Relaxed structures: In3Ga3SeS2Te3

In In3Ga3SeS2Te3, every In atom was replaced by K or Tl. Each began in the structure of In3Ga3SeS2Te3, and the atoms and the lattice relaxed within its symmetry.

In3Ga3SeS2Te3 (P1), relaxed in rVV10 (our DFT code):
12
Lattice="-1.6093 -4.153 5.0042 3.976 2.0753 5.0577 -5.5858 6.2288 -0.0554" pbc="T T T"
S -2.454 2.094 1.449
Te 0.651 2.054 3.315
Te -4.872 4.164 3.265
Ga -0.221 -0.016 4.839
Ga -5.774 2.102 4.78
Ga -0.192 4.139 4.84
In -2.865 -0.003 5.32
In 2.762 2.119 5.406
In -2.812 4.111 5.387
S -4.066 2.054 6.454
Se 1.528 0.005 6.682
Te -0.999 2.083 8.302

In3Ga3SeS2Te3 (P1), relaxed in HSE06+D3(BJ) (our DFT code):
12
Lattice="-1.5835 -4.0342 4.5602 3.9409 2.0196 4.6212 -5.5224 6.0519 -0.0578" pbc="T T T"
S -2.399 2.028 1.387
Te -4.822 4.049 2.901
Te 0.641 1.997 2.96
Ga -0.236 -0.016 4.442
Ga -5.722 2.042 4.378
Ga -0.199 4.03 4.44
In -2.825 -0.003 4.836
In 2.738 2.06 4.903
In -2.773 3.998 4.878
S -3.982 2.004 5.951
Se 1.55 0.005 6.16
Te -0.962 2.03 7.506

In3Ga3SeS2Te3 (P1), relaxed in LDA (CP2K):
12
Lattice="-1.5708 -4.0343 4.7532 3.8902 2.016 4.807 -5.4616 6.0508 -0.0556" pbc="T T T"
S -2.392 2.033 1.407
Te 0.64 1.995 3.116
Te -4.761 4.044 3.065
Ga -5.656 2.041 4.547
Ga -0.227 -0.016 4.605
Ga -0.197 4.023 4.604
In -2.796 -0.004 5.053
In 2.703 2.06 5.128
In -2.746 3.993 5.109
S -3.965 1.996 6.164
Se 1.506 0.005 6.378
Te -0.963 2.024 7.853

K3Ga3SeS2Te3 (P1), relaxed in r2SCAN+D3(BJ) (our DFT code):
12
Lattice="-1.4129 -4.1049 3.5824 5.8452 2.0528 4.3741 -7.2595 6.1564 -0.7919" pbc="T T T"
S -3.574 2.055 1.204
Te -7.041 4.095 1.876
Ga -5.548 2.053 2.469
Te 0.204 2.05 2.667
Ga 1.716 -0.003 3.184
Ga 1.657 4.107 3.321
K -2.605 4.08 3.6
K -2.611 0.026 3.657
K 4.676 2.052 4.431
S -4.967 2.047 4.741
Se 2.336 0.002 5.581
Te -1.204 2.063 6.258

K3Ga3SeS2Te3 (P1), relaxed in HSE06+D3(BJ) (our DFT code):
12
Lattice="-1.3958 -4.0596 3.5393 5.7696 2.0298 4.319 -7.1666 6.088 -0.7809" pbc="T T T"
S -3.513 2.03 1.194
Te -6.971 4.047 1.847
Ga -5.476 2.03 2.441
Te 0.181 2.027 2.626
Ga 1.691 -0.004 3.143
Ga 1.631 4.061 3.278
K -2.571 0.025 3.616
K -2.565 4.035 3.559
K 4.62 2.029 4.378
S -4.89 2.025 4.692
Se 2.314 0.002 5.516
Te -1.209 2.042 6.175

K3Ga3SeS2Te3 (P1), relaxed in LDA (CP2K):
12
Lattice="-1.3988 -4.0681 3.5453 5.7169 2.0334 4.3001 -7.1177 6.1011 -0.7565" pbc="T T T"
S -3.468 2.034 1.218
Te -6.946 4.054 1.865
Ga -5.439 2.034 2.463
Te 0.153 2.031 2.619
Ga 1.678 -0.004 3.138
Ga 1.615 4.069 3.279
K -2.585 0.026 3.62
K -2.584 4.043 3.56
K 4.556 2.031 4.356
S -4.848 2.03 4.719
Se 2.309 0.002 5.522
Te -1.239 2.047 6.176

Tl3Ga3SeS2Te3 (P1), relaxed in r2SCAN+D3(BJ) (our DFT code):
12
Lattice="-1.5917 -4.1036 5.1932 3.9313 2.0455 5.2498 -5.5279 6.1538 -0.0654" pbc="T T T"
S -2.583 2.067 1.472
Te -4.927 4.11 3.404
Te 0.536 2.029 3.462
Ga -5.575 2.067 4.896
Ga -0.07 -0.012 4.969
Ga -0.058 4.087 4.96
Tl -2.719 -0.005 5.586
Tl -2.674 4.061 5.646
Tl 2.845 2.091 5.688
S -4.172 2.031 6.661
Se 1.366 0 6.88
Te -1.099 2.048 8.642

Tl3Ga3SeS2Te3 (P1), relaxed in HSE06+D3(BJ) (our DFT code):
12
Lattice="-1.5785 -4.1087 4.453 4.044 2.0532 4.5464 -5.6236 6.1627 -0.0943" pbc="T T T"
S -2.52 2.061 1.415
Te -4.985 4.12 2.769
Te 0.583 2.034 2.869
Ga -5.692 2.073 4.251
Ga -0.075 4.101 4.347
Ga -0.111 -0.013 4.351
Tl -2.767 -0.003 4.68
Tl -2.72 4.074 4.7
Tl 2.894 2.09 4.769
S -4.095 2.048 5.869
Se 1.548 -0.002 6.098
Te -1.009 2.06 7.313

Tl3Ga3SeS2Te3 (P1), relaxed in LDA (CP2K):
12
Lattice="-1.5631 -4.116 4.6247 3.9994 2.0567 4.7201 -5.5641 6.1742 -0.0965" pbc="T T T"
S -2.536 2.069 1.43
Te -4.903 4.128 2.892
Te 0.596 2.04 2.99
Ga -5.623 2.077 4.366
Ga -0.088 -0.013 4.475
Ga -0.069 4.109 4.467
Tl -2.732 -0.004 4.921
Tl 2.866 2.1 5.026
Tl -2.688 4.077 4.964
S -4.096 2.046 6.055
Se 1.494 0.001 6.302
Te -0.987 2.062 7.603
